Monoclinic PdAg3Co2Sn2 from first principles

PdAg3Co2Sn2 was modelled from PdAg3Cu2Sn2 (Pm; itself made from Ag3Sn by substitution) by replacing Cu by Co.

VASP relaxed the cell in PBE, with PBE PAW potentials (Co, Pd, Ag, Sn_d), a 500 eV cutoff, Gaussian smearing of 0.1 eV. A copy was also relaxed with the machine-learned potential PET-OMat-S.

Computing times, on virtual CPUs of a shared server
Method | k-points | One run
PBE (VASP) | 7×8×6 | 4.8 min on 12 CPUs
PET-OMat-S | n/a | under 1 s on 1 CPU
One run is the wall time to compute the 8-atom cell from scratch, at fixed geometry with those k-points, plus any analysis of its bands, orbitals and charges, which differs between methods.

The density of states is a broadened average over interpolated bands, and can be 20% or more from the value at the Fermi level itself. The spins were started parallel, and another order may lie lower.

The crystal is monoclinic (Pm). Its primitive cell in POSCAR format:
PdAg3Co2Sn2
1.0
4.8295 0 0.009
0 4.6471 0
0.0118 0 6.0059
Co Pd Ag Sn
2 1 3 2
Direct
0.6531 0 0.5388
0.1921 0 0.7142
0.1756 0 0.2548
0.3138 0.5 0.994
0.8355 0.5 0.7438
0.8173 0.5 0.2593
0.6875 0 0.9948
0.325 0.5 0.5002

Property | Method and value
Formation energy (eV/atom) | PBE gives 0.090, PET-OMat-S gives 0.081
Spin moment per atom (μB) | PBE gives 0.38
Volume per atom (Å³) | PBE gives 16.85, PET-OMat-S gives 16.79
Bulk modulus (GPa) | PET-OMat-S gives 99
Density of states at E_F (states/eV per atom) | PBE gives 0.74

It has no band gap in PBE, and the states at the Fermi level are mainly Co d.

At 0 K, PET-OMat-S finds it unstable, with imaginary vibration in a supercell of 64 atoms (down to 44i cm⁻¹). In PBE it is unstable against its elements.